Relaxed structures: Sb6Se2Te7

One point defect at a time was put into Sb6Se2Te7: Te-on-Se antisite (6-fold site); Sb vacancy (site 3 of 6). The perfect cell has 45 atoms. Its lattice was held, and the atoms relaxed.

Sb6Se2Te7 (Cm), relaxed in r2SCAN+D3(BJ):
{"group": "Cm", "cell": {"a": 20.535, "b": 4.223, "c": 14.097, "beta": 129.38}, "sites": [["Sb", "2a", 0.0274, 0.5, 0.8747], ["Sb", "2a", 0.1349, 0, 0.4661], ["Sb", "2a", 0.1935, 0, 0.1959], ["Sb", "2a", 0.3083, 0.5, 0.8088], ["Sb", "2a", 0.3623, 0.5, 0.5343], ["Sb", "2a", 0.469, 0, 0.121], ["Se", "2a", 0.296, 0, 0.9297], ["Se", "2a", 0.4997, 0.5, 0.9996], ["Te", "2a", 0.0479, 0, 0.7462], ["Te", "2a", 0.1216, 0.5, 0.6035], ["Te", "2a", 0.1658, 0.5, 0.3332], ["Te", "2a", 0.214, 0.5, 0.0673], ["Te", "2a", 0.3311, 0, 0.668], ["Te", "2a", 0.3791, 0, 0.4009], ["Te", "2a", 0.4495, 0.5, 0.2509]]}

Sb6Se2Te7 (Cm), relaxed in rVV10:
{"group": "Cm", "cell": {"a": 20.37, "b": 4.331, "c": 14.205, "beta": 128.17}, "sites": [["Sb", "2a", 0.0301, 0.5, 0.874], ["Sb", "2a", 0.1322, 0, 0.4665], ["Sb", "2a", 0.1957, 0, 0.1947], ["Sb", "2a", 0.306, 0.5, 0.81], ["Sb", "2a", 0.3654, 0.5, 0.5342], ["Sb", "2a", 0.4662, 0, 0.1212], ["Se", "2a", 0.2916, 0, 0.9315], ["Se", "2a", 0.4992, 0.5, 0.9991], ["Te", "2a", 0.0528, 0, 0.7455], ["Te", "2a", 0.1166, 0.5, 0.6033], ["Te", "2a", 0.1659, 0.5, 0.3329], ["Te", "2a", 0.218, 0.5, 0.0655], ["Te", "2a", 0.331, 0, 0.6687], ["Te", "2a", 0.3834, 0, 0.4], ["Te", "2a", 0.446, 0.5, 0.2529]]}

A neutral Te-on-Se antisite (6-fold site) in Sb6Se2Te7 (Cm), 45-atom cell, relaxed in r2SCAN+D3(BJ):
45
Lattice="10.2674 -6.3349 0.0334 -10.2674 -6.3349 -0.0334 -1.2891 -6.3349 -10.9013" pbc="T T T"
Te -1.281 -6.335 -10.895
Te 2.495 -12.67 -10.154
Te -7.749 -10.55 -10.187
Te 2.519 -8.455 -10.153
Sb -3.079 -16.847 -9.554
Sb -3.027 -12.67 -9.584
Sb -3.079 -8.492 -9.554
Sb 0.914 -14.781 -8.761
Sb 0.914 -10.559 -8.761
Sb 0.99 -6.335 -8.724
Te -4.628 -14.733 -8.134
Te 5.668 -12.67 -8.124
Te -4.628 -10.607 -8.134
Te -0.872 -12.67 -7.275
Te -0.879 -8.444 -7.277
Te 9.388 -10.561 -7.243
Te -7.375 -8.447 -6.556
Te 2.893 -10.557 -6.522
Te 2.943 -6.335 -6.467
Sb -2.708 -14.781 -5.827
Sb -2.708 -10.558 -5.827
Sb -2.698 -6.335 -5.825
Sb 1.347 -12.67 -5.075
Sb 1.36 -8.442 -5.072
Sb 1.36 -4.228 -5.072
Te -4.245 -12.67 -4.385
Te 6.061 -10.557 -4.3
Te -4.206 -8.448 -4.334
Te -0.488 -10.562 -3.613
Te 9.78 -8.443 -3.579
Te -0.488 -6.335 -3.618
Te 3.308 -8.398 -2.794
Te -6.985 -6.335 -2.808
Te 3.308 -4.272 -2.794
Sb -2.212 -8.447 -2.09
Sb 7.994 -6.335 -2.096
Sb -2.212 -4.223 -2.09
Sb 1.751 -10.513 -1.396
Sb 1.697 -6.335 -1.366
Sb 1.751 -2.156 -1.396
Se -3.575 -10.547 -0.781
Se -3.555 -6.335 -0.777
Se 6.692 -8.457 -0.748
Se -0.005 -8.443 -0.004
Se -0.005 -4.226 -0.004

A neutral Te-on-Se antisite (6-fold site) in Sb6Se2Te7 (Cm), 45-atom cell, relaxed in rVV10:
45
Lattice="10.1846 -6.4959 0.0754 -10.1846 -6.4959 -0.0754 -1.3224 -6.4959 -11.1775" pbc="T T T"
Te -11.501 -12.992 -11.252
Te -7.627 -10.818 -10.49
Te 2.53 -12.992 -10.416
Te 2.558 -8.669 -10.415
Sb -3.152 -17.278 -9.804
Sb -3.088 -12.992 -9.836
Sb -3.152 -8.706 -9.804
Sb 0.926 -15.156 -8.99
Sb -9.182 -12.992 -9.03
Sb 0.926 -10.828 -8.99
Te -4.703 -15.113 -8.339
Te 5.498 -12.992 -8.281
Te -4.703 -10.871 -8.339
Te -0.886 -12.992 -7.462
Te -0.899 -8.659 -7.464
Te 9.286 -10.829 -7.388
Te -7.249 -8.663 -6.754
Te 2.935 -10.825 -6.679
Te 2.976 -6.496 -6.629
Sb -2.756 -10.823 -5.978
Sb -2.758 -6.496 -5.977
Sb 7.429 -8.665 -5.903
Sb 1.385 -12.992 -5.196
Sb 1.386 -8.66 -5.192
Sb 1.386 -4.331 -5.192
Te -4.317 -12.992 -4.508
Te -4.287 -8.663 -4.461
Te 5.897 -10.825 -4.386
Te -0.506 -10.83 -3.695
Te -0.51 -6.496 -3.7
Te 9.679 -8.657 -3.62
Te 3.37 -8.617 -2.853
Te -6.83 -6.496 -2.914
Te 3.37 -4.375 -2.853
Sb -2.267 -8.66 -2.141
Sb 7.853 -6.496 -2.102
Sb -2.267 -4.331 -2.141
Sb 1.794 -10.783 -1.43
Sb 1.732 -6.496 -1.397
Sb 1.794 -2.209 -1.43
Se -3.665 -10.816 -0.798
Se -3.638 -6.496 -0.792
Se 6.52 -8.672 -0.723
Se -0.006 -8.658 -0.005
Se -0.006 -4.334 -0.005

A neutral Sb vacancy (site 3 of 6) in Sb6Se2Te7 (Cm), 45-atom cell, relaxed in r2SCAN+D3(BJ):
44
Lattice="10.2674 -6.3349 0.0334 -10.2674 -6.3349 -0.0334 -1.2891 -6.3349 -10.9013" pbc="T T T"
Se -1.243 -14.781 -10.9
Se 8.914 -12.603 -10.813
Se -1.353 -10.625 -10.846
Te -7.754 -10.539 -10.153
Te 2.513 -12.689 -10.12
Te 2.889 -8.446 -9.924
Sb -3.113 -16.943 -9.682
Sb -3.113 -12.62 -9.682
Sb -2.944 -8.446 -9.58
Sb 0.894 -14.781 -8.789
Sb 0.883 -10.605 -8.654
Sb 0.883 -6.288 -8.654
Te -4.982 -14.781 -8.487
Te -4.59 -10.545 -8.154
Te 5.677 -12.683 -8.12
Te -0.825 -12.685 -7.251
Te -11.092 -10.543 -7.285
Te -0.851 -8.446 -7.252
Te -7.348 -8.446 -6.576
Te 2.904 -10.583 -6.488
Te 2.904 -6.31 -6.488
Sb -2.75 -10.66 -5.767
Sb -2.75 -6.233 -5.767
Sb 1.376 -12.682 -5.121
Sb 1.376 -4.211 -5.121
Sb 1.358 -8.446 -5.047
Te -4.136 -12.744 -4.369
Te 6.132 -10.484 -4.335
Te -4.187 -8.446 -4.332
Te -0.488 -10.551 -3.598
Te -0.488 -6.342 -3.598
Te -0.375 -2.112 -3.58
Te -6.974 -6.349 -2.779
Te 3.294 -8.446 -2.733
Te 3.294 -4.209 -2.746
Sb -2.153 -8.446 -2.184
Sb 7.963 -6.364 -2.111
Sb -2.305 -4.194 -2.145
Sb 1.663 -2.112 -1.547
Sb 1.728 -10.561 -1.326
Sb 1.728 -6.332 -1.326
Se -3.575 -10.676 -0.807
Se -3.575 -6.217 -0.807
Se 6.68 -8.446 -0.74

A neutral Sb vacancy (site 3 of 6) in Sb6Se2Te7 (Cm), 45-atom cell, relaxed in rVV10:
44
Lattice="10.1846 -6.4959 0.0754 -10.1846 -6.4959 -0.0754 -1.3224 -6.4959 -11.1775" pbc="T T T"
Se -1.3 -15.157 -11.17
Se -1.341 -10.872 -11.123
Se 8.844 -12.946 -11.047
Te -7.651 -10.816 -10.455
Te 2.534 -13.002 -10.38
Te 2.834 -8.661 -10.197
Sb -3.142 -17.355 -9.93
Sb -3.142 -12.959 -9.93
Sb -3.028 -8.661 -9.82
Sb 0.898 -15.157 -9.023
Sb 0.851 -10.884 -8.88
Sb 0.851 -6.438 -8.88
Te -4.976 -15.157 -8.632
Te -4.67 -10.825 -8.358
Te 5.514 -12.993 -8.283
Te -0.881 -17.287 -7.427
Te -0.881 -13.027 -7.427
Te -0.88 -8.661 -7.432
Te -7.231 -8.661 -6.773
Te 2.941 -10.852 -6.642
Te 2.941 -6.47 -6.642
Sb -2.81 -10.938 -5.923
Sb -2.81 -6.384 -5.923
Sb -8.787 -10.817 -5.318
Sb 1.398 -13.001 -5.243
Sb 1.397 -8.661 -5.172
Te -4.195 -13.108 -4.494
Te -4.284 -8.661 -4.456
Te 5.99 -10.711 -4.419
Te -0.505 -10.817 -3.682
Te -0.505 -6.506 -3.682
Te -0.408 -2.165 -3.657
Te -6.821 -6.505 -2.906
Te 3.364 -8.661 -2.805
Te 3.363 -4.321 -2.831
Sb -2.229 -8.661 -2.224
Sb -2.344 -4.308 -2.194
Sb 7.84 -6.519 -2.119
Sb 1.689 -2.165 -1.587
Sb 1.779 -10.846 -1.384
Sb 1.779 -6.477 -1.384
Se -3.653 -10.909 -0.825
Se -3.653 -6.414 -0.825
Se 6.525 -8.661 -0.712
